Relaxed structures: ThPdSn

Films of ThPdSn with (110) faces were cut to different thicknesses. Each has the bulk's composition, and bare surfaces. The in-plane lattice was held at the bulk's, and all atoms relaxed.

The (110) surface of ThPdSn (F-43m), 7.1 Å film, relaxed in r2SCAN:
9
Lattice="6.7792 0 0 0 4.7936 0 0 0 17.7459" pbc="T T F"
Sn 1.694 0 6.434
Th 5.084 0 6.496
Pd 3.451 2.397 6.69
Pd 6.61 0 8.873
Th 1.7 2.397 8.873
Sn 5.127 2.397 8.873
Pd 3.451 2.397 11.056
Sn 1.694 0 11.312
Th 5.084 0 11.25

The (110) surface of ThPdSn (F-43m), 7.1 Å film, relaxed in PBEsol:
9
Lattice="6.7119 0 0 0 4.746 0 0 0 17.7459" pbc="T T F"
Sn 1.691 0 6.479
Th 5.038 0 6.509
Pd 3.411 2.373 6.688
Pd 6.551 0 8.873
Th 1.673 2.373 8.873
Sn 5.054 2.373 8.873
Pd 3.411 2.373 11.058
Th 5.038 0 11.237
Sn 1.691 0 11.267

The (110) surface of ThPdSn (F-43m), 9.5 Å film, relaxed in r2SCAN:
12
Lattice="6.7792 0 0 0 4.7936 0 0 0 20.1189" pbc="T T F"
Sn 1.707 0 6.406
Th 5.124 0 6.548
Pd 3.455 2.397 6.677
Th 1.678 2.397 8.784
Pd 6.681 0 8.87
Sn 5.082 2.397 8.902
Sn 1.693 0 11.217
Pd 3.292 2.397 11.249
Th 5.068 0 11.335
Pd 0.065 0 13.442
Th 1.734 2.397 13.571
Sn 5.097 2.397 13.713

The (110) surface of ThPdSn (F-43m), 9.5 Å film, relaxed in PBEsol:
12
Lattice="6.7119 0 0 0 4.746 0 0 0 20.1189" pbc="T T F"
Sn 1.708 0 6.465
Th 5.072 0 6.567
Pd 3.417 2.373 6.698
Th 1.658 2.373 8.811
Pd 6.614 0 8.873
Sn 5.023 2.373 8.914
Sn 1.667 0 11.204
Pd 3.258 2.373 11.246
Th 5.014 0 11.308
Pd 0.061 0 13.421
Th 1.716 2.373 13.552
Sn 5.064 2.373 13.654

The (110) surface of ThPdSn (F-43m), 11.9 Å film, relaxed in r2SCAN:
15
Lattice="6.7792 0 0 0 4.7936 0 0 0 22.4919" pbc="T T F"
Sn 1.734 0 6.418
Th 5.119 0 6.491
Pd 3.458 2.397 6.674
Pd 6.673 0 8.822
Th 1.695 2.397 8.826
Sn 5.109 2.397 8.865
Sn 1.634 0 11.246
Th 5.028 0 11.246
Pd 3.384 2.397 11.246
Sn 5.109 2.397 13.627
Pd 6.673 0 13.67
Th 1.695 2.397 13.666
Pd 3.458 2.397 15.818
Th 5.119 0 16.001
Sn 1.734 0 16.073

The (110) surface of ThPdSn (F-43m), 11.9 Å film, relaxed in PBEsol:
15
Lattice="6.7119 0 0 0 4.746 0 0 0 22.4919" pbc="T T F"
Sn 1.746 0 6.496
Th 5.067 0 6.524
Pd 3.42 2.373 6.701
Pd 6.609 0 8.839
Th 1.669 2.373 8.861
Sn 5.044 2.373 8.89
Sn 1.618 0 11.246
Th 4.981 0 11.246
Pd 3.344 2.373 11.246
Th 1.669 2.373 13.631
Sn 5.044 2.373 13.602
Pd 6.609 0 13.652
Pd 3.42 2.373 15.791
Sn 1.746 0 15.996
Th 5.067 0 15.968

The (110) surface of ThPdSn (F-43m), 14.2 Å film, relaxed in r2SCAN:
18
Lattice="6.7792 0 0 0 4.7936 0 0 0 24.8648" pbc="T T F"
Sn 1.735 0 6.399
Th 5.129 0 6.5
Pd 3.465 2.397 6.662
Pd 6.687 0 8.831
Th 1.699 2.397 8.797
Sn 5.112 2.397 8.862
Sn 1.656 0 11.221
Pd 3.367 2.397 11.221
Th 5.047 0 11.261
Pd 6.757 0 13.644
Th 1.657 2.397 13.604
Sn 5.046 2.397 13.644
Sn 1.722 0 16.003
Pd 3.297 2.397 16.034
Th 5.088 0 16.068
Pd 0.076 0 18.202
Th 1.74 2.397 18.365
Sn 5.124 2.397 18.466

The (110) surface of ThPdSn (F-43m), 14.2 Å film, relaxed in PBEsol:
18
Lattice="6.7119 0 0 0 4.746 0 0 0 24.8648" pbc="T T F"
Sn 1.75 0 6.496
Th 5.076 0 6.537
Pd 3.428 2.373 6.705
Pd 6.622 0 8.851
Th 1.673 2.373 8.852
Sn 5.05 2.373 8.898
Sn 1.637 0 11.235
Pd 3.329 2.373 11.241
Th 4.995 0 11.263
Pd 6.685 0 13.624
Th 1.639 2.373 13.601
Sn 4.993 2.373 13.63
Sn 1.694 0 15.967
Th 5.029 0 16.013
Pd 3.266 2.373 16.014
Pd 0.072 0 18.16
Th 1.72 2.373 18.328
Sn 5.106 2.373 18.369
